Relaxed structures: CuHg2GaTe4

In CuHg2GaTe4, a fraction x of the Te atoms was replaced by S. Every composition used one cell of 8 atoms with 4 of these sites, and the atoms and the lattice relaxed.

CuHg2GaTe4 (I-4), relaxed in GAM (VASP):
{"group": "I-4", "cell": {"a": 6.548, "c": 12.902}, "sites": [["Cu", "2a", 0, 0, 0], ["Ga", "2c", 0, 0.5, 0.25], ["Hg", "2b", 0, 0, 0.5], ["Hg", "2d", 0, 0.5, 0.75], ["Te", "8g", 0.2166, 0.2485, 0.1228]]}

CuHg2GaTe4 (I-4), relaxed in r2SCAN+D3(BJ)-ATM (our DFT code):
{"group": "I-4", "cell": {"a": 6.297, "c": 12.373}, "sites": [["Cu", "2a", 0, 0, 0], ["Ga", "2c", 0, 0.5, 0.25], ["Hg", "2b", 0, 0, 0.5], ["Hg", "2d", 0, 0.5, 0.75], ["Te", "8g", 0.2177, 0.2456, 0.1217]]}

CuHg2GaTe3S (P1), relaxed in PBEsol (our DFT code):
8
Lattice="-3.0301 3.0892 5.9681 3.0948 -3.0468 5.9794 3.0138 3.0306 -5.9465" pbc="T T T"
Te 4.58 1.294 -1.369
Te 1.293 1.496 1.452
Hg 3.101 0.105 3.056
Ga -0.13 2.98 3.109
S -1.514 1.721 4.483
Cu -2.838 2.946 5.793
Hg -0.041 0.161 5.966
Te 1.787 1.626 7.453

CuHg2GaTe3S (P1), relaxed in GAM (VASP):
8
Lattice="-3.1554 3.2371 6.2317 3.2346 -3.1784 6.242 3.1389 3.162 -6.2018" pbc="T T T"
Te 4.746 1.349 -1.432
Te 1.31 1.615 1.553
Hg 3.179 0.062 3.117
Ga -0.147 3.132 3.295
S -1.527 1.843 4.648
Cu -2.921 3.083 5.987
Hg -0.003 0.15 6.302
Te 1.902 1.694 7.815

CuHg2GaTe3S (P1), relaxed in HSE06 (our DFT code):
8
Lattice="-3.0662 3.1213 6.0588 3.1194 -3.0694 6.0593 3.0385 3.0418 -6.0321" pbc="T T T"
Te 4.586 1.31 -1.401
Te 1.309 1.533 1.502
Hg 3.11 0.082 3.079
Ga -0.134 3.005 3.16
S -1.504 1.728 4.518
Cu -2.867 2.98 5.878
Hg -0.047 0.17 6.058
Te 1.782 1.618 7.583

CuHg2GaTe3S (P1), relaxed in LDA (CP2K):
8
Lattice="-3.0068 3.0678 5.9372 3.0808 -3.0302 5.9557 2.9914 3.0148 -5.918" pbc="T T T"
Te 4.551 1.289 -1.365
Te 1.294 1.479 1.454
Hg 3.105 0.115 3.061
Ga -0.123 2.961 3.087
S -1.501 1.717 4.464
Cu -2.821 2.924 5.77
Hg -0.051 0.158 5.918
Te 1.773 1.601 7.42

CuHg2GaTe2S2 (P1), relaxed in PBEsol (our DFT code):
8
Lattice="-2.9371 3.0372 5.8123 3.0043 -2.9038 5.7784 2.9382 2.9049 -5.7442" pbc="T T T"
Te 4.488 1.239 -1.34
Cu 0.048 5.61 0.067
Te 1.24 1.487 1.377
Hg 3.123 0.119 2.916
Ga -0.192 3.054 2.934
S -1.471 1.742 4.364
Hg 0.099 0.269 5.802
S 1.715 1.604 7.283

CuHg2GaTe2S2 (P1), relaxed in GAM (VASP):
8
Lattice="-3.0555 3.1836 6.0626 3.1375 -3.0173 6.0195 3.0443 3.006 -5.9775" pbc="T T T"
Te 4.646 1.277 -1.402
Cu 0.059 5.798 0.075
Te 1.272 1.594 1.469
Hg 3.196 0.136 3.047
Ga -0.205 3.216 3.065
S -1.487 1.872 4.505
Hg 0.105 0.245 6.051
S 1.823 1.651 7.629

CuHg2GaTe2S2 (P1), relaxed in r2SCAN+D3(BJ)-ATM (our DFT code):
8
Lattice="-2.9451 3.0501 5.8292 3.0274 -2.9083 5.7986 2.9474 2.9106 -5.7567" pbc="T T T"
Te 4.497 1.234 -1.348
Cu 0.051 5.627 0.07
Te 1.243 1.502 1.388
Hg 3.131 0.13 2.932
Ga -0.187 3.065 2.944
S -1.46 1.757 4.364
Hg 0.116 0.272 5.823
S 1.742 1.601 7.326

CuHg2GaTe2S2 (P1), relaxed in HSE06 (our DFT code):
8
Lattice="-2.9742 3.0595 5.9097 3.0135 -2.9258 5.861 2.9724 2.9241 -5.8407" pbc="T T T"
Te 4.495 1.265 -1.386
Cu 0.049 5.659 0.065
Te 1.263 1.523 1.417
Hg 3.124 0.108 2.96
Ga -0.195 3.071 2.975
S -1.463 1.745 4.396
Hg 0.082 0.267 5.896
S 1.698 1.586 7.421

CuHg2GaTe2S2 (P1), relaxed in LDA (CP2K):
8
Lattice="-2.9145 3.0174 5.7808 2.9861 -2.8849 5.7496 2.915 2.8854 -5.713" pbc="T T T"
Te 4.447 1.235 -1.331
Cu 0.043 5.577 0.066
Te 1.238 1.472 1.377
Hg 3.124 0.106 2.901
Ga -0.189 3.028 2.918
S -1.466 1.731 4.34
Hg 0.091 0.285 5.771
S 1.708 1.587 7.242

CuHg2GaTeS3 (P1), relaxed in PBEsol (our DFT code):
8
Lattice="-2.8206 2.8909 5.599 2.9551 -2.8646 5.6541 2.8365 2.8806 -5.5856" pbc="T T T"
Te 4.369 1.176 -1.287
S 1.239 1.456 1.375
Ga -0.081 2.823 2.703
Hg 2.941 0.132 2.813
S -1.425 1.667 4.183
Hg 0.007 0.147 5.64
Cu -2.631 2.755 5.77
S 1.742 1.469 7.03

CuHg2GaTeS3 (P1), relaxed in GAM (VASP):
8
Lattice="-2.9369 3.0055 5.8148 3.0825 -2.9685 5.8698 2.9455 2.9771 -5.7958" pbc="T T T"
Te 4.513 1.206 -1.367
S 1.267 1.546 1.467
Ga -0.089 2.936 2.765
Hg 3.078 0.122 3.001
S -1.442 1.781 4.298
Hg 0.003 0.116 5.807
Cu -2.75 2.882 6.039
S 1.83 1.478 7.313

CuHg2GaTeS3 (P1), relaxed in HSE06 (our DFT code):
8
Lattice="-2.8455 2.9166 5.6955 2.9583 -2.8746 5.7321 2.8728 2.9022 -5.6742" pbc="T T T"
Te 4.381 1.214 -1.338
S 1.266 1.503 1.426
Ga -0.074 2.851 2.746
Hg 2.965 0.133 2.87
S -1.411 1.678 4.218
Hg -0.01 0.144 5.721
Cu -2.67 2.789 5.87
S 1.721 1.458 7.156

CuHg2GaTeS3 (P1), relaxed in LDA (CP2K):
8
Lattice="-2.7992 2.8655 5.5665 2.9332 -2.8421 5.6228 2.8164 2.8592 -5.5545" pbc="T T T"
Te 4.335 1.176 -1.28
S 1.23 1.439 1.368
Ga -0.078 2.798 2.696
Hg 2.934 0.129 2.778
S -1.418 1.649 4.16
Hg -0.006 0.15 5.625
Cu -2.612 2.73 5.733
S 1.734 1.454 6.987

CuHg2GaS4 (I-4), relaxed in GAM (VASP):
{"group": "I-4", "cell": {"a": 5.793, "c": 11.314}, "sites": [["Cu", "2a", 0, 0, 0], ["Ga", "2c", 0, 0.5, 0.25], ["Hg", "2b", 0, 0, 0.5], ["Hg", "2d", 0, 0.5, 0.75], ["S", "8g", 0.2074, 0.2548, 0.1261]]}

CuHg2GaS4 (I-4), relaxed in r2SCAN+D3(BJ)-ATM (our DFT code):
{"group": "I-4", "cell": {"a": 5.643, "c": 10.918}, "sites": [["Cu", "2a", 0, 0, 0], ["Ga", "2c", 0, 0.5, 0.25], ["Hg", "2b", 0, 0, 0.5], ["Hg", "2d", 0, 0.5, 0.75], ["S", "8g", 0.2076, 0.2504, 0.1241]]}

CuHg2GaS4 (I-4), relaxed in LDA (CP2K):
{"group": "I-4", "cell": {"a": 5.571, "c": 10.838}, "sites": [["Cu", "2a", 0, 0, 0], ["Ga", "2c", 0, 0.5, 0.25], ["Hg", "2b", 0, 0, 0.5], ["Hg", "2d", 0, 0.5, 0.75], ["S", "8g", 0.2089, 0.2479, 0.1229]]}
